Relaxed structures: Mg4ZrAg5

Films of Mg4ZrAg5 with (110) faces were cut to different thicknesses. Each has the bulk's composition, and bare surfaces. The in-plane lattice was held at the bulk's, and all atoms relaxed.

The (110) surface of Mg4ZrAg5 (P4/mmm), 4.5 Å film, relaxed in r2SCAN:
20
Lattice="17.7632 0 0 0 4.5491 0 0 0 15.2531" pbc="T T F"
Mg 3.639 2.275 6.278
Mg 14.124 2.275 6.278
Mg 7.117 2.275 6.417
Mg 10.646 2.275 6.417
Zr 0 2.275 6.575
Ag 2.004 0 6.667
Ag 5.313 0 6.676
Ag 8.882 0 6.676
Ag 12.45 0 6.676
Ag 15.759 0 6.667
Ag 2.004 2.275 8.586
Ag 5.313 2.275 8.577
Ag 8.882 2.275 8.577
Ag 12.45 2.275 8.577
Ag 15.759 2.275 8.586
Zr 0 0 8.678
Mg 7.117 0 8.836
Mg 10.646 0 8.836
Mg 3.639 0 8.975
Mg 14.124 0 8.975

The (110) surface of Mg4ZrAg5 (P4/mmm), 4.5 Å film, relaxed in PBEsol:
20
Lattice="17.6956 0 0 0 4.5088 0 0 0 15.2531" pbc="T T F"
Mg 3.58 2.254 6.219
Mg 14.115 2.254 6.219
Mg 7.04 2.254 6.423
Mg 10.656 2.254 6.423
Zr 0 2.254 6.586
Ag 1.995 0 6.68
Ag 5.212 0 6.699
Ag 8.848 0 6.722
Ag 12.484 0 6.699
Ag 15.7 0 6.68
Ag 8.848 2.254 8.531
Ag 1.995 2.254 8.573
Ag 5.212 2.254 8.554
Ag 12.484 2.254 8.554
Ag 15.7 2.254 8.573
Zr 0 0 8.667
Mg 7.04 0 8.83
Mg 10.656 0 8.83
Mg 3.58 0 9.034
Mg 14.115 0 9.034

The (110) surface of Mg4ZrAg5 (P4/mmm), 6.8 Å film, relaxed in r2SCAN:
30
Lattice="17.7632 0 0 0 4.5491 0 0 0 17.5062" pbc="T T F"
Mg 3.737 2.275 6.359
Mg 7.173 2.275 6.397
Mg 10.591 2.275 6.397
Mg 14.026 2.275 6.359
Ag 5.467 0 6.543
Ag 12.296 0 6.543
Ag 2.027 0 6.64
Ag 8.882 0 6.585
Ag 15.736 0 6.64
Zr 0 2.275 6.835
Zr 0 0 8.753
Mg 3.775 0 8.753
Mg 7.153 0 8.753
Mg 10.61 0 8.753
Mg 13.988 0 8.753
Ag 2.149 2.275 8.753
Ag 5.437 2.275 8.753
Ag 8.882 2.275 8.753
Ag 12.326 2.275 8.753
Ag 15.614 2.275 8.753
Zr 0 2.275 10.671
Ag 2.027 0 10.866
Ag 8.882 0 10.922
Ag 15.736 0 10.866
Ag 5.467 0 10.963
Ag 12.296 0 10.963
Mg 3.737 2.275 11.147
Mg 7.173 2.275 11.109
Mg 10.591 2.275 11.109
Mg 14.026 2.275 11.147

The (110) surface of Mg4ZrAg5 (P4/mmm), 6.8 Å film, relaxed in PBEsol:
30
Lattice="17.6956 0 0 0 4.5088 0 0 0 17.5062" pbc="T T F"
Mg 3.699 2.254 6.351
Mg 7.135 2.254 6.405
Mg 10.561 2.254 6.405
Mg 13.997 2.254 6.351
Ag 5.428 0 6.567
Ag 8.848 0 6.615
Ag 12.268 0 6.567
Ag 2 0 6.654
Ag 15.696 0 6.654
Zr 0 2.254 6.853
Zr 0 0 8.753
Mg 3.742 0 8.753
Mg 7.113 0 8.753
Mg 10.583 0 8.753
Mg 13.954 0 8.753
Ag 2.124 2.254 8.753
Ag 5.393 2.254 8.753
Ag 8.848 2.254 8.753
Ag 12.303 2.254 8.753
Ag 15.572 2.254 8.753
Zr 0 2.254 10.653
Ag 2 0 10.852
Ag 5.428 0 10.939
Ag 8.848 0 10.891
Ag 12.268 0 10.939
Ag 15.696 0 10.852
Mg 7.135 2.254 11.101
Mg 10.561 2.254 11.101
Mg 3.699 2.254 11.155
Mg 13.997 2.254 11.155

The (110) surface of Mg4ZrAg5 (P4/mmm), 9.0 Å film, relaxed in r2SCAN:
40
Lattice="17.7632 0 0 0 4.5491 0 0 0 19.7592" pbc="T T F"
Mg 7.194 2.275 6.295
Mg 10.57 2.275 6.295
Mg 3.685 2.275 6.364
Mg 14.078 2.275 6.364
Ag 8.882 0 6.542
Ag 5.492 0 6.557
Ag 12.272 0 6.557
Ag 1.955 0 6.674
Ag 15.808 0 6.674
Zr 0 2.275 6.773
Ag 5.491 2.275 8.649
Ag 8.882 2.275 8.635
Ag 12.273 2.275 8.649
Mg 3.788 0 8.755
Mg 7.196 0 8.782
Mg 10.568 0 8.782
Mg 13.975 0 8.755
Ag 2.101 2.275 8.763
Ag 15.663 2.275 8.763
Zr 0 0 8.88
Zr 0 2.275 10.879
Ag 2.101 0 10.997
Ag 15.663 0 10.997
Mg 3.788 2.275 11.005
Mg 7.196 2.275 10.977
Mg 10.568 2.275 10.977
Mg 13.975 2.275 11.005
Ag 5.491 0 11.11
Ag 8.882 0 11.125
Ag 12.273 0 11.11
Zr 0 0 12.986
Ag 1.955 2.275 13.086
Ag 15.808 2.275 13.086
Ag 5.492 2.275 13.202
Ag 8.882 2.275 13.217
Ag 12.272 2.275 13.202
Mg 3.685 0 13.395
Mg 14.078 0 13.395
Mg 7.194 0 13.464
Mg 10.57 0 13.464

The (110) surface of Mg4ZrAg5 (P4/mmm), 9.0 Å film, relaxed in PBEsol:
40
Lattice="17.6956 0 0 0 4.5088 0 0 0 19.7592" pbc="T T F"
Mg 7.163 2.254 6.283
Mg 10.533 2.254 6.283
Mg 3.655 2.254 6.372
Mg 14.041 2.254 6.372
Ag 5.469 0 6.585
Ag 8.848 0 6.573
Ag 12.227 0 6.585
Ag 1.931 0 6.716
Ag 15.764 0 6.716
Zr 0 2.254 6.832
Ag 5.47 2.254 8.633
Ag 8.848 2.254 8.614
Ag 12.226 2.254 8.633
Mg 3.778 0 8.768
Mg 7.168 0 8.8
Mg 10.527 0 8.8
Mg 13.918 0 8.768
Ag 2.09 2.254 8.775
Ag 15.606 2.254 8.775
Zr 0 0 8.907
Zr 0 2.254 10.853
Ag 2.09 0 10.984
Ag 15.606 0 10.984
Mg 3.778 2.254 10.991
Mg 7.168 2.254 10.96
Mg 10.527 2.254 10.96
Mg 13.918 2.254 10.991
Ag 5.47 0 11.126
Ag 8.848 0 11.145
Ag 12.226 0 11.126
Zr 0 0 12.927
Ag 1.931 2.254 13.043
Ag 15.764 2.254 13.043
Ag 5.469 2.254 13.174
Ag 8.848 2.254 13.186
Ag 12.227 2.254 13.174
Mg 3.655 0 13.387
Mg 14.041 0 13.387
Mg 7.163 0 13.476
Mg 10.533 0 13.476
